Relaxed structures: Ag3NbS2Se2

In Ag3NbS2Se2, one Nb atom in 4 was replaced by Mo, Sn or Sb. All runs used one cell of 32 atoms, in which the atoms and the lattice relaxed.

Mo substituting for Nb in Ag3NbS2Se2 (Cmm2), 1 in 4, spin-polarized, relaxed in r2SCAN (VASP):
{"group": "Fmm2", "cell": {"a": 16.925, "b": 17.756, "c": 12.172}, "sites": [["Ag", "4a", 0, 0, 0.0018], ["Ag", "4a", 0, 0, 0.4969], ["Ag", "8b", 0.25, 0.25, 0.4998], ["Ag", "16e", 0.1248, 0.1248, 0.7476], ["Ag", "16e", 0.1256, 0.1265, 0.2476], ["Mo", "4a", 0, 0, 0.2492], ["Nb", "4a", 0, 0, 0.7489], ["Nb", "8b", 0.25, 0.25, 0.2492], ["S", "8c", 0, 0.1056, 0.1402], ["S", "8c", 0, 0.1066, 0.6374], ["S", "16e", 0.2497, 0.1432, 0.6379], ["Se", "8d", 0.1195, 0, 0.3629], ["Se", "8d", 0.1204, 0, 0.8657], ["Se", "16e", 0.1292, 0.2495, 0.8657]]}

Mo substituting for Nb in Ag3NbS2Se2 (Cmm2), 1 in 4, spin-polarized, relaxed in PBEsol (VASP):
{"group": "Fmm2", "cell": {"a": 16.581, "b": 17.36, "c": 11.998}, "sites": [["Ag", "4a", 0, 0, 0.5005], ["Ag", "4a", 0, 0, 0.9998], ["Ag", "8b", 0.25, 0.25, 0.0003], ["Ag", "16e", 0.125, 0.1255, 0.2473], ["Ag", "16e", 0.125, 0.125, 0.7473], ["Mo", "4a", 0, 0, 0.2487], ["Nb", "4a", 0, 0, 0.749], ["Nb", "8b", 0.25, 0.25, 0.2491], ["S", "8c", 0, 0.1075, 0.1376], ["S", "8c", 0, 0.1092, 0.636], ["S", "16e", 0.25, 0.1409, 0.6361], ["Se", "8d", 0.1212, 0, 0.3654], ["Se", "8d", 0.123, 0, 0.8672], ["Se", "16e", 0.127, 0.2498, 0.8675]]}

Sn substituting for Nb in Ag3NbS2Se2 (Cmm2), 1 in 4, relaxed in r2SCAN (VASP):
{"group": "Fmm2", "cell": {"a": 17.067, "b": 17.844, "c": 12.347}, "sites": [["Ag", "4a", 0, 0, 0.5071], ["Ag", "4a", 0, 0, 0.9921], ["Ag", "8b", 0.25, 0.25, 0.0003], ["Ag", "16e", 0.1248, 0.1251, 0.7475], ["Ag", "16e", 0.1272, 0.1305, 0.2448], ["Nb", "4a", 0, 0, 0.7493], ["Nb", "8b", 0.25, 0.25, 0.2496], ["S", "8c", 0, 0.1067, 0.6409], ["S", "8c", 0, 0.1082, 0.1362], ["S", "16e", 0.2487, 0.1444, 0.639], ["Se", "8d", 0.1201, 0, 0.8626], ["Se", "8d", 0.124, 0, 0.3674], ["Se", "16e", 0.131, 0.2489, 0.8653], ["Sn", "4a", 0, 0, 0.2539]]}

Sn substituting for Nb in Ag3NbS2Se2 (Cmm2), 1 in 4, relaxed in PBEsol (VASP):
{"group": "Fmm2", "cell": {"a": 16.746, "b": 17.491, "c": 12.115}, "sites": [["Ag", "4a", 0, 0, 0.5066], ["Ag", "4a", 0, 0, 0.9926], ["Ag", "8b", 0.25, 0.25, 0.0004], ["Ag", "16e", 0.1249, 0.1251, 0.7469], ["Ag", "16e", 0.1277, 0.1294, 0.2455], ["Nb", "4a", 0, 0, 0.749], ["Nb", "8b", 0.25, 0.25, 0.2491], ["S", "8c", 0, 0.1087, 0.6384], ["S", "8c", 0, 0.11, 0.1345], ["S", "16e", 0.2488, 0.1423, 0.6365], ["Se", "8d", 0.1223, 0, 0.8646], ["Se", "8d", 0.1274, 0, 0.371], ["Se", "16e", 0.1288, 0.2491, 0.8668], ["Sn", "4a", 0, 0, 0.2559]]}

Sb substituting for Nb in Ag3NbS2Se2 (Cmm2), 1 in 4, relaxed in r2SCAN (VASP):
{"group": "Fmm2", "cell": {"a": 17.103, "b": 18.012, "c": 12.413}, "sites": [["Ag", "4a", 0, 0, 0.5112], ["Ag", "4a", 0, 0, 0.9873], ["Ag", "8b", 0.25, 0.25, 0.0004], ["Ag", "16e", 0.1251, 0.1249, 0.7481], ["Ag", "16e", 0.1277, 0.1344, 0.2444], ["Nb", "4a", 0, 0, 0.7489], ["Nb", "8b", 0.25, 0.25, 0.2501], ["S", "8c", 0, 0.1051, 0.1385], ["S", "8c", 0, 0.1064, 0.6418], ["S", "16e", 0.2487, 0.1454, 0.6394], ["Sb", "4a", 0, 0, 0.2529], ["Se", "8d", 0.1206, 0, 0.8613], ["Se", "8d", 0.121, 0, 0.3636], ["Se", "16e", 0.131, 0.2479, 0.8657]]}

Sb substituting for Nb in Ag3NbS2Se2 (Cmm2), 1 in 4, relaxed in PBEsol (VASP):
{"group": "Fmm2", "cell": {"a": 16.791, "b": 17.627, "c": 12.166}, "sites": [["Ag", "4a", 0, 0, 0.5103], ["Ag", "4a", 0, 0, 0.9887], ["Ag", "8b", 0.25, 0.25, 0.0003], ["Ag", "16e", 0.1251, 0.1248, 0.7473], ["Ag", "16e", 0.1286, 0.1326, 0.2454], ["Nb", "4a", 0, 0, 0.7489], ["Nb", "8b", 0.25, 0.25, 0.2493], ["S", "8c", 0, 0.1072, 0.1371], ["S", "8c", 0, 0.1085, 0.6393], ["S", "16e", 0.2486, 0.143, 0.6366], ["Sb", "4a", 0, 0, 0.2551], ["Se", "8d", 0.1226, 0, 0.8636], ["Se", "8d", 0.1246, 0, 0.3674], ["Se", "16e", 0.1289, 0.2481, 0.8671]]}
